Trigonal SrPdH2 from first principles

SrPdH2 was built from BaPdH2 (R-3m) by replacing Ba by Sr.

Method
VASP relaxed the cell in r2SCAN, with PBE PAW potentials (H, Sr_sv, Pd), a 520 eV cutoff, Gaussian smearing of 0.02 eV. That geometry also served for the hybrid HSE06 (Quantum ESPRESSO). A copy was also relaxed with PBEsol (Quantum ESPRESSO).

Computing times, on virtual CPUs of a shared Intel Xeon server
Method | k-points | One run
r2SCAN (VASP) | 7×7×7 | not given
PBEsol (Quantum ESPRESSO) | 7×7×7 | 53 s on 1 CPU
rSCAN (Quantum ESPRESSO) | 7×7×7 | 3.4 min on 1 CPU
M06-2X (VASP) | 4×4×4 | not given
HSE06 (Quantum ESPRESSO) | 4×4×4 | 5.5 min on 2 CPUs
RPA@r2SCAN (VASP) | n/a | not given
One run is the wall time to compute the 4-atom cell from scratch, at fixed geometry with those k-points, plus any analysis of its bands, orbitals and charges, which differs between methods. The RPA's time for a cell covers about twenty starts of its program, on the primitive cell and several k-meshes, which count as one run.

A machine-learned potential finds that this structure, once disturbed, distorts and gains at least 16 meV per atom.

Properties
Band gap (eV): r2SCAN gives 1.00, HSE06 gives 1.43, PBEsol gives 0.74
Formation energy (eV/atom): r2SCAN gives −0.548, PBEsol gives −0.479
Volume per atom (Å³): r2SCAN gives 17.26, PBEsol gives 16.58
Bulk modulus (GPa): PBEsol gives 40
Harmonic-mean electron mass (m_e): r2SCAN gives 0.266, PBEsol gives 0.228
Harmonic-mean hole mass (m_e): r2SCAN gives 0.37, PBEsol gives 0.30

In r2SCAN the gap is direct; the valence edge is mainly Pd d and Pd s; the conduction edge is mainly Pd p and Sr d. M06-2X typically makes a semiconductor's gap 2.3 eV too wide. The hybrid M06-2X in the program VASP disagrees on the band gap, giving 3.58 eV.

Stability
At 0 K, r2SCAN finds no imaginary vibration at the zone centre. The RPA's numerical error is about 5 meV per atom in a crystal with a clear gap and 15 in one without, or at times three times that, so it doesn't resolve smaller differences. In RPA@r2SCAN (VASP), at the r2SCAN geometry, this crystal's formation energy from the elements is −0.508 eV/atom.

Structure
Trigonal, R-3m (No. 166, hexagonal axes), with a = 4.250 Å, c = 13.243 Å
H 6c (0, 0, 0.3754)
Pd 3b (0, 0, 1/2)
Sr 3a (0, 0, 0)

Sr has 6 H at 2.52 Å.